Relaxed structures: NbSi7C8

In NbSi7C8, every Nb atom was replaced by Zr or Hf. Each began in the structure of NbSi7C8, and the atoms and the lattice relaxed within its symmetry.

ZrSi7C8 (P3m1), unstable to distortion according to a learned potential, relaxed in LDA (GPAW):
{"group": "P3m1", "cell": {"a": 3.106, "c": 20.688}, "sites": [["C", "1a", 0, 0, 0.0067], ["C", "1a", 0, 0, 0.2485], ["C", "1a", 0, 0, 0.49], ["C", "1a", 0, 0, 0.7661], ["C", "1b", "1/3", "2/3", 0.1273], ["C", "1b", "1/3", "2/3", 0.6101], ["C", "1c", "2/3", "1/3", 0.369], ["C", "1c", "2/3", "1/3", 0.8855], ["Si", "1a", 0, 0, 0.098], ["Si", "1a", 0, 0, 0.3397], ["Si", "1a", 0, 0, 0.5818], ["Si", "1a", 0, 0, 0.856], ["Si", "1b", "1/3", "2/3", 0.2188], ["Si", "1c", "2/3", "1/3", 0.4605], ["Si", "1c", "2/3", "1/3", 0.977], ["Zr", "1b", "1/3", "2/3", 0.7169]]}
